Relaxed structures: MoAs2

Biaxial strain was applied to MoAs2 in the (001) plane. Positive strain is tensile. The atoms and the rest of the lattice relaxed, so that the only stress is the imposed one.

MoAs2 (C2/m), -1.6% biaxial strain in the (001) plane, relaxed in r2SCAN:
{"group": "C2/m", "cell": {"a": 8.925, "b": 3.273, "c": 7.778, "beta": 118.83}, "sites": [["As", "4i", 0.0979, 0.5, 0.8951], ["As", "4i", 0.1456, 0, 0.5313], ["Mo", "4i", 0.1546, 0, 0.2026]]}

MoAs2 (C2/m), -1.6% biaxial strain in the (001) plane, relaxed in PBEsol:
{"group": "C2/m", "cell": {"a": 8.894, "b": 3.226, "c": 7.719, "beta": 118.65}, "sites": [["As", "4i", 0.0987, 0.5, 0.8929], ["As", "4i", 0.1459, 0, 0.5318], ["Mo", "4i", 0.1538, 0, 0.2018]]}

MoAs2 (C2/m), -1.6% biaxial strain in the (001) plane, relaxed in HISS:
{"group": "C2/m", "cell": {"a": 8.821, "b": 3.211, "c": 7.729, "beta": 119.05}, "sites": [["As", "4i", 0.0969, 0.5, 0.8941], ["As", "4i", 0.1435, 0, 0.5288], ["Mo", "4i", 0.1562, 0, 0.2041]]}

MoAs2 (C2/m), -1.6% biaxial strain in the (001) plane, relaxed in HSE06:
{"group": "C2/m", "cell": {"a": 8.865, "b": 3.222, "c": 7.755, "beta": 118.99}, "sites": [["As", "4i", 0.0974, 0.5, 0.8933], ["As", "4i", 0.1442, 0, 0.5295], ["Mo", "4i", 0.1556, 0, 0.2036]]}

MoAs2 (C2/m), -0.8% biaxial strain in the (001) plane, relaxed in r2SCAN:
{"group": "C2/m", "cell": {"a": 8.997, "b": 3.299, "c": 7.759, "beta": 119.11}, "sites": [["As", "4i", 0.0974, 0.5, 0.8951], ["As", "4i", 0.1455, 0, 0.5313], ["Mo", "4i", 0.1544, 0, 0.2024]]}

MoAs2 (C2/m), -0.8% biaxial strain in the (001) plane, relaxed in PBEsol:
{"group": "C2/m", "cell": {"a": 8.966, "b": 3.252, "c": 7.698, "beta": 118.91}, "sites": [["As", "4i", 0.0983, 0.5, 0.8929], ["As", "4i", 0.1459, 0, 0.5319], ["Mo", "4i", 0.1536, 0, 0.2014]]}

MoAs2 (C2/m), -0.8% biaxial strain in the (001) plane, relaxed in HISS:
{"group": "C2/m", "cell": {"a": 8.893, "b": 3.237, "c": 7.716, "beta": 119.35}, "sites": [["As", "4i", 0.0964, 0.5, 0.8941], ["As", "4i", 0.1432, 0, 0.5286], ["Mo", "4i", 0.1561, 0, 0.204]]}

MoAs2 (C2/m), -0.8% biaxial strain in the (001) plane, relaxed in HSE06:
{"group": "C2/m", "cell": {"a": 8.937, "b": 3.249, "c": 7.74, "beta": 119.3}, "sites": [["As", "4i", 0.0969, 0.5, 0.8934], ["As", "4i", 0.144, 0, 0.5293], ["Mo", "4i", 0.1555, 0, 0.2035]]}

MoAs2 (C2/m), +0.8% biaxial strain in the (001) plane, relaxed in r2SCAN:
{"group": "C2/m", "cell": {"a": 9.142, "b": 3.353, "c": 7.719, "beta": 119.59}, "sites": [["As", "4i", 0.0967, 0.5, 0.8955], ["As", "4i", 0.1457, 0, 0.5317], ["Mo", "4i", 0.154, 0, 0.2018]]}

MoAs2 (C2/m), +0.8% biaxial strain in the (001) plane, relaxed in PBEsol:
{"group": "C2/m", "cell": {"a": 9.11, "b": 3.304, "c": 7.658, "beta": 119.4}, "sites": [["As", "4i", 0.0976, 0.5, 0.8932], ["As", "4i", 0.1461, 0, 0.5324], ["Mo", "4i", 0.1531, 0, 0.2007]]}

MoAs2 (C2/m), +0.8% biaxial strain in the (001) plane, relaxed in HISS:
{"group": "C2/m", "cell": {"a": 9.036, "b": 3.289, "c": 7.692, "beta": 119.92}, "sites": [["As", "4i", 0.0954, 0.5, 0.8944], ["As", "4i", 0.1428, 0, 0.5285], ["Mo", "4i", 0.1561, 0, 0.2039]]}

MoAs2 (C2/m), +0.8% biaxial strain in the (001) plane, relaxed in HSE06:
{"group": "C2/m", "cell": {"a": 9.081, "b": 3.301, "c": 7.713, "beta": 119.86}, "sites": [["As", "4i", 0.0961, 0.5, 0.8938], ["As", "4i", 0.1437, 0, 0.5293], ["Mo", "4i", 0.1554, 0, 0.2033]]}

MoAs2 (C2/m), +1.6% biaxial strain in the (001) plane, relaxed in r2SCAN:
{"group": "C2/m", "cell": {"a": 9.214, "b": 3.379, "c": 7.699, "beta": 119.81}, "sites": [["As", "4i", 0.0964, 0.5, 0.8958], ["As", "4i", 0.1458, 0, 0.5321], ["Mo", "4i", 0.1537, 0, 0.2014]]}

MoAs2 (C2/m), +1.6% biaxial strain in the (001) plane, relaxed in PBEsol:
{"group": "C2/m", "cell": {"a": 9.183, "b": 3.331, "c": 7.639, "beta": 119.65}, "sites": [["As", "4i", 0.0972, 0.5, 0.8933], ["As", "4i", 0.1462, 0, 0.5327], ["Mo", "4i", 0.1529, 0, 0.2003]]}

MoAs2 (C2/m), +1.6% biaxial strain in the (001) plane, relaxed in HISS:
{"group": "C2/m", "cell": {"a": 9.108, "b": 3.315, "c": 7.682, "beta": 120.22}, "sites": [["As", "4i", 0.0949, 0.5, 0.8946], ["As", "4i", 0.1427, 0, 0.5284], ["Mo", "4i", 0.1561, 0, 0.2039]]}

MoAs2 (C2/m), +1.6% biaxial strain in the (001) plane, relaxed in HSE06:
{"group": "C2/m", "cell": {"a": 9.153, "b": 3.327, "c": 7.702, "beta": 120.13}, "sites": [["As", "4i", 0.0956, 0.5, 0.894], ["As", "4i", 0.1436, 0, 0.5294], ["Mo", "4i", 0.1553, 0, 0.2032]]}

MoAs2 (C2/m), +1.6% biaxial strain in the (001) plane, other dimensions held, relaxed in r2SCAN:
{"group": "C2/m", "cell": {"a": 9.215, "b": 3.379, "c": 7.77, "beta": 119.73}, "sites": [["As", "4i", 0.0963, 0.5, 0.8965], ["As", "4i", 0.1462, 0, 0.5319], ["Mo", "4i", 0.1536, 0, 0.2018]]}

MoAs2 (C2/m), +1.6% biaxial strain in the (001) plane, other dimensions held, relaxed in PBEsol:
{"group": "C2/m", "cell": {"a": 9.183, "b": 3.331, "c": 7.706, "beta": 119.54}, "sites": [["As", "4i", 0.0973, 0.5, 0.8941], ["As", "4i", 0.1466, 0, 0.5326], ["Mo", "4i", 0.1529, 0, 0.2007]]}

MoAs2 (C2/m), +1.6% biaxial strain in the (001) plane, other dimensions held, relaxed in HISS:
{"group": "C2/m", "cell": {"a": 9.108, "b": 3.315, "c": 7.733, "beta": 120.03}, "sites": [["As", "4i", 0.0948, 0.5, 0.8951], ["As", "4i", 0.143, 0, 0.5287], ["Mo", "4i", 0.1559, 0, 0.2041]]}

MoAs2 (C2/m), +1.6% biaxial strain in the (001) plane, other dimensions held, relaxed in HSE06:
{"group": "C2/m", "cell": {"a": 9.153, "b": 3.327, "c": 7.756, "beta": 119.95}, "sites": [["As", "4i", 0.0957, 0.5, 0.8946], ["As", "4i", 0.144, 0, 0.5296], ["Mo", "4i", 0.1551, 0, 0.2034]]}
